Relaxed structures: YSi

Superlattices of YSi and YGe were built with (001) interfaces. Each has n planes of Si and then n of Ge, and n was varied. Each stands free: its atoms and lattice relaxed, so the two kinds of layer share one in-plane lattice. The two pure crystals are given unstrained, in the same structure.

YSi (Cmcm), relaxed in mBEEF (VASP):
{"group": "Cmcm", "cell": {"a": 4.295, "b": 10.547, "c": 3.816}, "sites": [["Si", "4c", 0, 0.4254, 0.75], ["Y", "4c", 0, 0.1408, 0.75]]}

Y2SiGe (Amm2), 1 + 1 superlattice, relaxed in r2SCAN (VASP):
{"group": "Amm2", "cell": {"a": 3.888, "b": 4.287, "c": 10.645}, "sites": [["Ge", "2b", 0.5, 0, 0.4207], ["Si", "2a", 0, 0, 0.5804], ["Y", "2a", 0, 0, 0.8595], ["Y", "2b", 0.5, 0, 0.1394]]}

Y2SiGe (Amm2), 1 + 1 superlattice, relaxed in PBEsol (GPAW):
{"group": "Amm2", "cell": {"a": 3.852, "b": 4.238, "c": 10.539}, "sites": [["Ge", "2b", 0.5, 0, 0.4201], ["Si", "2a", 0, 0, 0.581], ["Y", "2a", 0, 0, 0.8597], ["Y", "2b", 0.5, 0, 0.1392]]}

Y2SiGe (Amm2), 1 + 1 superlattice, relaxed in mBEEF (VASP):
{"group": "Amm2", "cell": {"a": 3.866, "b": 4.301, "c": 10.647}, "sites": [["Ge", "2b", 0.5, 0, 0.4204], ["Si", "2a", 0, 0, 0.5801], ["Y", "2a", 0, 0, 0.8601], ["Y", "2b", 0.5, 0, 0.1394]]}

Y2SiGe (C2/m), 2 + 2 superlattice, relaxed in r2SCAN (VASP):
{"group": "C2/m", "cell": {"a": 10.64, "b": 4.287, "c": 7.782, "beta": 90.05}, "sites": [["Ge", "4i", 0.0837, 0.5, 0.372], ["Si", "4i", 0.0762, 0.5, 0.8779], ["Y", "4i", 0.1376, 0, 0.6277], ["Y", "4i", 0.1419, 0, 0.1221]]}

Y2SiGe (C2/m), 2 + 2 superlattice, relaxed in PBEsol (GPAW):
{"group": "C2/m", "cell": {"a": 10.532, "b": 4.241, "c": 7.708, "beta": 90.03}, "sites": [["Ge", "4i", 0.0839, 0.5, 0.3726], ["Si", "4i", 0.077, 0.5, 0.8777], ["Y", "4i", 0.1376, 0, 0.628], ["Y", "4i", 0.1416, 0, 0.122]]}

Y2SiGe (Amm2), 3 + 3 superlattice, relaxed in r2SCAN (VASP):
{"group": "Amm2", "cell": {"a": 11.676, "b": 4.284, "c": 10.65}, "sites": [["Ge", "2b", 0.5, 0, 0.5874], ["Ge", "4c", 0.3296, 0, 0.4171], ["Si", "2a", 0, 0, 0.4268], ["Si", "4c", 0.1632, 0, 0.5764], ["Y", "2a", 0, 0, 0.1412], ["Y", "2b", 0.5, 0, 0.8629], ["Y", "4c", 0.1635, 0, 0.8589], ["Y", "4c", 0.3303, 0, 0.1385]]}

Y2SiGe (Amm2), 3 + 3 superlattice, relaxed in PBEsol (GPAW):
{"group": "Amm2", "cell": {"a": 11.561, "b": 4.237, "c": 10.54}, "sites": [["Ge", "2b", 0.5, 0, 0.5864], ["Ge", "4c", 0.3301, 0, 0.417], ["Si", "2a", 0, 0, 0.4257], ["Si", "4c", 0.1635, 0, 0.5775], ["Y", "2a", 0, 0, 0.1411], ["Y", "2b", 0.5, 0, 0.8624], ["Y", "4c", 0.1635, 0, 0.8592], ["Y", "4c", 0.3303, 0, 0.1385]]}

Y2SiGe (C2/m), 4 + 4 superlattice, relaxed in r2SCAN (VASP):
{"group": "C2/m", "cell": {"a": 10.652, "b": 4.282, "c": 15.577, "beta": 90.04}, "sites": [["Ge", "4i", 0.0835, 0.5, 0.3084], ["Ge", "4i", 0.0868, 0.5, 0.5638], ["Si", "4i", 0.0739, 0.5, 0.0614], ["Si", "4i", 0.0762, 0.5, 0.8165], ["Y", "4i", 0.1377, 0, 0.4364], ["Y", "4i", 0.1379, 0, 0.6912], ["Y", "4i", 0.1408, 0, 0.9387], ["Y", "4i", 0.1415, 0, 0.1837]]}

Y2SiGe (C2/m), 4 + 4 superlattice, relaxed in PBEsol (GPAW):
{"group": "C2/m", "cell": {"a": 10.543, "b": 4.234, "c": 15.423, "beta": 90.02}, "sites": [["Ge", "4i", 0.0836, 0.5, 0.309], ["Ge", "4i", 0.0855, 0.5, 0.5636], ["Si", "4i", 0.0751, 0.5, 0.0615], ["Si", "4i", 0.0771, 0.5, 0.8161], ["Y", "4i", 0.1379, 0, 0.6911], ["Y", "4i", 0.1383, 0, 0.4365], ["Y", "4i", 0.1406, 0, 0.9385], ["Y", "4i", 0.1413, 0, 0.1839]]}

YGe (Cmcm), relaxed in mBEEF (VASP):
{"group": "Cmcm", "cell": {"a": 4.297, "b": 10.726, "c": 3.917}, "sites": [["Ge", "4c", 0, 0.4171, 0.75], ["Y", "4c", 0, 0.1389, 0.75]]}
